Relaxed structures: Mo6PtAl

One point defect at a time was put into Mo6PtAl: Pt vacancy; Al-on-Pt antisite; Mo-on-Pt antisite. The perfect cell has 32 atoms. Its lattice was held, and the atoms relaxed.

Mo6PtAl (P-4m2), relaxed in r2SCAN:
{"group": "P-4m2", "cell": {"a": 4.966, "c": 9.948}, "sites": [["Al", "2g", 0, 0.5, 0.8772], ["Mo", "1b", 0.5, 0.5, 0], ["Mo", "1c", 0.5, 0.5, 0.5], ["Mo", "2f", 0.5, 0.5, 0.2477], ["Mo", "4j", 0, 0.2459, 0.1247], ["Mo", "4j", 0, 0.2524, 0.6279], ["Pt", "2g", 0, 0.5, 0.3749]]}

A neutral Pt vacancy in Mo6PtAl (P-4m2), 32-atom cell, relaxed in r2SCAN:
{"group": "Fmm2", "cell": {"a": 9.932, "b": 9.932, "c": 19.897}, "sites": [["Al", "4a", 0, 0, 0.3096], ["Al", "4a", 0, 0, 0.8128], ["Al", "8b", 0.25, 0.25, 0.1884], ["Mo", "8c", 0, 0.2422, 0.0017], ["Mo", "8c", 0, 0.2456, 0.1245], ["Mo", "8c", 0, 0.2483, 0.3742], ["Mo", "8c", 0, 0.249, 0.7499], ["Mo", "8d", 0.1201, 0, 0.9393], ["Mo", "8d", 0.1223, 0, 0.4356], ["Mo", "8d", 0.1246, 0, 0.1852], ["Mo", "8d", 0.1261, 0, 0.6872], ["Mo", "16e", 0.2425, 0.1237, 0.0638], ["Mo", "16e", 0.2498, 0.1229, 0.8124], ["Pt", "4a", 0, 0, 0.5616], ["Pt", "8b", 0.25, 0.25, 0.438]]}

A neutral Pt vacancy in Mo6PtAl (P-4m2), 32-atom cell, relaxed in PBEsol:
{"group": "Fmm2", "cell": {"a": 9.875, "b": 9.875, "c": 19.795}, "sites": [["Al", "4a", 0, 0, 0.3099], ["Al", "4a", 0, 0, 0.8128], ["Al", "8b", 0.25, 0.25, 0.1883], ["Mo", "8c", 0, 0.2436, 0.0015], ["Mo", "8c", 0, 0.2454, 0.1247], ["Mo", "8c", 0, 0.2486, 0.3743], ["Mo", "8c", 0, 0.249, 0.7497], ["Mo", "8d", 0.1207, 0, 0.9395], ["Mo", "8d", 0.123, 0, 0.4361], ["Mo", "8d", 0.1244, 0, 0.1851], ["Mo", "8d", 0.1262, 0, 0.6872], ["Mo", "16e", 0.2431, 0.124, 0.0635], ["Mo", "16e", 0.2499, 0.1233, 0.8125], ["Pt", "4a", 0, 0, 0.5621], ["Pt", "8b", 0.25, 0.25, 0.4379]]}

A neutral Al-on-Pt antisite in Mo6PtAl (P-4m2), 32-atom cell, relaxed in r2SCAN:
{"group": "Fmm2", "cell": {"a": 9.932, "b": 9.932, "c": 19.897}, "sites": [["Al", "4a", 0, 0, 0.0628], ["Al", "4a", 0, 0, 0.3121], ["Al", "4a", 0, 0, 0.8117], ["Al", "8b", 0.25, 0.25, 0.1881], ["Mo", "8c", 0, 0.2477, 0.0004], ["Mo", "8c", 0, 0.2494, 0.1256], ["Mo", "8c", 0, 0.2496, 0.2499], ["Mo", "8c", 0, 0.2498, 0.8736], ["Mo", "8d", 0.1219, 0, 0.9371], ["Mo", "8d", 0.1225, 0, 0.4362], ["Mo", "8d", 0.1257, 0, 0.1877], ["Mo", "8d", 0.126, 0, 0.6876], ["Mo", "16e", 0.2479, 0.1247, 0.0636], ["Mo", "16e", 0.2498, 0.1232, 0.3121], ["Pt", "4a", 0, 0, 0.5625], ["Pt", "8b", 0.25, 0.25, 0.4378]]}

A neutral Al-on-Pt antisite in Mo6PtAl (P-4m2), 32-atom cell, relaxed in PBEsol:
{"group": "Fmm2", "cell": {"a": 9.875, "b": 9.875, "c": 19.795}, "sites": [["Al", "4a", 0, 0, 0.0628], ["Al", "4a", 0, 0, 0.3122], ["Al", "4a", 0, 0, 0.8117], ["Al", "8b", 0.25, 0.25, 0.1881], ["Mo", "8c", 0, 0.2482, 0.0004], ["Mo", "8c", 0, 0.2495, 0.2499], ["Mo", "8c", 0, 0.2497, 0.1257], ["Mo", "8c", 0, 0.2498, 0.8736], ["Mo", "8d", 0.1222, 0, 0.9371], ["Mo", "8d", 0.123, 0, 0.4365], ["Mo", "8d", 0.1256, 0, 0.1877], ["Mo", "8d", 0.1261, 0, 0.6875], ["Mo", "16e", 0.2485, 0.1249, 0.0633], ["Mo", "16e", 0.2498, 0.1235, 0.3122], ["Pt", "4a", 0, 0, 0.5628], ["Pt", "8b", 0.25, 0.25, 0.4376]]}

A neutral Mo-on-Pt antisite in Mo6PtAl (P-4m2), 32-atom cell, relaxed in r2SCAN:
{"group": "Fmm2", "cell": {"a": 9.932, "b": 9.932, "c": 19.897}, "sites": [["Al", "4a", 0, 0, 0.3132], ["Al", "4a", 0, 0, 0.81], ["Al", "8b", 0.25, 0.25, 0.1886], ["Mo", "4a", 0, 0, 0.0609], ["Mo", "8c", 0, 0.2481, 0.2497], ["Mo", "8c", 0, 0.2485, 0.0006], ["Mo", "8c", 0, 0.2489, 0.1256], ["Mo", "8c", 0, 0.249, 0.8739], ["Mo", "8d", 0.1235, 0, 0.9348], ["Mo", "8d", 0.1242, 0, 0.4366], ["Mo", "8d", 0.1254, 0, 0.1886], ["Mo", "8d", 0.1276, 0, 0.6874], ["Mo", "16e", 0.2494, 0.1238, 0.3122], ["Mo", "16e", 0.2495, 0.1247, 0.5639], ["Pt", "4a", 0, 0, 0.5626], ["Pt", "8b", 0.25, 0.25, 0.4386]]}

A neutral Mo-on-Pt antisite in Mo6PtAl (P-4m2), 32-atom cell, relaxed in PBEsol:
{"group": "Fmm2", "cell": {"a": 9.875, "b": 9.875, "c": 19.795}, "sites": [["Al", "4a", 0, 0, 0.3131], ["Al", "4a", 0, 0, 0.8102], ["Al", "8b", 0.25, 0.25, 0.1885], ["Mo", "4a", 0, 0, 0.0611], ["Mo", "8c", 0, 0.2481, 0.2497], ["Mo", "8c", 0, 0.2489, 0.1258], ["Mo", "8c", 0, 0.249, 0.8739], ["Mo", "8c", 0, 0.2491, 0.0005], ["Mo", "8d", 0.1234, 0, 0.9352], ["Mo", "8d", 0.1242, 0, 0.4369], ["Mo", "8d", 0.1253, 0, 0.1884], ["Mo", "8d", 0.1275, 0, 0.6873], ["Mo", "16e", 0.2493, 0.1249, 0.5637], ["Mo", "16e", 0.2494, 0.1239, 0.3123], ["Pt", "4a", 0, 0, 0.563], ["Pt", "8b", 0.25, 0.25, 0.4382]]}
